Relaxed structures: FePdB2

In FePdB2, the spins of the Fe atoms were started parallel, alternating in sign from one plane of Fe to the next, or absent. Indices refer to the conventional cell of the ordered crystal (Imma). On the tetragonal axes of the simpler crystal in which Fe and Pd aren't told apart, (010) is of the type {100}, (100) is of the type {100} and (110) is of the type {110}. The atoms, the lattice and the sizes of the moments relaxed in each state.

FePdB2 (Imma), spins ferromagnetic, relaxed in PBEsol (VASP):
{"group": "Imma", "cell": {"a": 2.99, "b": 3.161, "c": 15.082}, "sites": [["B", "4e", 0, 0.25, 0.2105], ["B", "4e", 0, 0.25, 0.5292], ["Fe", "4e", 0, 0.25, 0.0668], ["Pd", "4e", 0, 0.25, 0.6724]]}

FePdB2 (Imma), spins alternating (010) planes, relaxed in PBEsol (VASP):
{"group": "Imma", "cell": {"a": 2.99, "b": 3.156, "c": 15.108}, "sites": [["B", "4e", 0, 0.25, 0.2892], ["B", "4e", 0, 0.25, 0.9708], ["Fe", "4e", 0, 0.25, 0.4333], ["Pd", "4e", 0, 0.25, 0.8278]]}

FePdB2 (Imma), spins alternating (100) planes, relaxed in PBEsol (VASP):
{"group": "Imma", "cell": {"a": 2.978, "b": 3.174, "c": 15.077}, "sites": [["B", "4e", 0, 0.25, 0.2105], ["B", "4e", 0, 0.25, 0.5292], ["Fe", "4e", 0, 0.25, 0.0667], ["Pd", "4e", 0, 0.25, 0.6723]]}

FePdB2 (Imma), spins alternating (110) planes, relaxed in PBEsol (VASP):
{"group": "Imma", "cell": {"a": 2.975, "b": 3.17, "c": 15.102}, "sites": [["B", "4e", 0, 0.25, 0.2893], ["B", "4e", 0, 0.25, 0.9708], ["Fe", "4e", 0, 0.25, 0.4335], ["Pd", "4e", 0, 0.25, 0.8279]]}

FePdB2 (Imma), no spin, relaxed in PBEsol (VASP):
{"group": "Imma", "cell": {"a": 2.968, "b": 3.185, "c": 15.027}, "sites": [["B", "4e", 0, 0.25, 0.2897], ["B", "4e", 0, 0.25, 0.9712], ["Fe", "4e", 0, 0.25, 0.4343], ["Pd", "4e", 0, 0.25, 0.8281]]}
